Relaxed structures: Cu2HgSnTe4

In Cu2HgSnTe4, a fraction x of the Cu atoms was replaced by Ag. Every composition used one cell of 16 atoms with 4 of these sites, and the atoms and the lattice relaxed.

Cu2HgSnTe4 (Fmm2), relaxed in PBEsol (GPAW):
{"group": "Fmm2", "cell": {"a": 8.761, "b": 8.786, "c": 12.253}, "sites": [["Cu", "8b", 0.25, 0.25, 0.2501], ["Hg", "4a", 0, 0, 0.0002], ["Sn", "4a", 0, 0, 0.5], ["Te", "8c", 0, 0.2486, 0.6435], ["Te", "8d", 0.2487, 0, 0.3563]]}

Cu2HgSnTe4 (Fmm2), relaxed in OFR2 (VASP):
{"group": "Fmm2", "cell": {"a": 8.764, "b": 8.791, "c": 12.284}, "sites": [["Cu", "8b", 0.25, 0.25, 0.2502], ["Hg", "4a", 0, 0, 0.0003], ["Sn", "4a", 0, 0, 0.5], ["Te", "8c", 0, 0.2479, 0.6431], ["Te", "8d", 0.2481, 0, 0.3566]]}

CuAgHgSnTe4 (C2), relaxed in PBEsol (GPAW):
{"group": "C2", "cell": {"a": 8.949, "b": 12.352, "c": 6.341, "beta": 134.88}, "sites": [["Ag", "2b", 0, 0.7499, 0.5], ["Cu", "2b", 0, 0.2496, 0.5], ["Hg", "2a", 0, 0.9998, 0], ["Sn", "2a", 0, 0.4999, 0], ["Te", "4c", 0.2352, 0.3622, 0.4956], ["Te", "4c", 0.2399, 0.1383, 0.9752]]}

CuAgHgSnTe4 (C2), relaxed in r2SCAN (VASP):
{"group": "C2", "cell": {"a": 9.046, "b": 12.483, "c": 6.41, "beta": 134.86}, "sites": [["Ag", "2b", 0, 0.7505, 0.5], ["Cu", "2b", 0, 0.2502, 0.5], ["Hg", "2a", 0, 0.0003, 0], ["Sn", "2a", 0, 0.5001, 0], ["Te", "4c", 0.2326, 0.3631, 0.9727], ["Te", "4c", 0.2402, 0.1363, 0.5076]]}

CuAgHgSnTe4 (C2), relaxed in OFR2 (VASP):
{"group": "C2", "cell": {"a": 8.97, "b": 12.36, "c": 6.357, "beta": 134.87}, "sites": [["Ag", "2b", 0, 0.7502, 0.5], ["Cu", "2b", 0, 0.2504, 0.5], ["Hg", "2a", 0, 0.0002, 0], ["Sn", "2a", 0, 0.5002, 0], ["Te", "4c", 0.2337, 0.3623, 0.9736], ["Te", "4c", 0.2396, 0.1372, 0.506]]}

Ag2HgSnTe4 (Fmm2), relaxed in PBEsol (GPAW):
{"group": "Fmm2", "cell": {"a": 9.063, "b": 9.099, "c": 12.71}, "sites": [["Ag", "8b", 0.25, 0.25, 0.2503], ["Hg", "4a", 0, 0, 0.0003], ["Sn", "4a", 0, 0, 0.5001], ["Te", "8c", 0, 0.2469, 0.6314], ["Te", "8d", 0.247, 0, 0.3681]]}

Ag2HgSnTe4 (Fmm2), relaxed in OFR2 (VASP):
{"group": "Fmm2", "cell": {"a": 9.072, "b": 9.109, "c": 12.786}, "sites": [["Ag", "8b", 0.25, 0.25, 0.2503], ["Hg", "4a", 0, 0, 0.0003], ["Sn", "4a", 0, 0, 0.5001], ["Te", "8c", 0, 0.246, 0.6303], ["Te", "8d", 0.2461, 0, 0.3692]]}
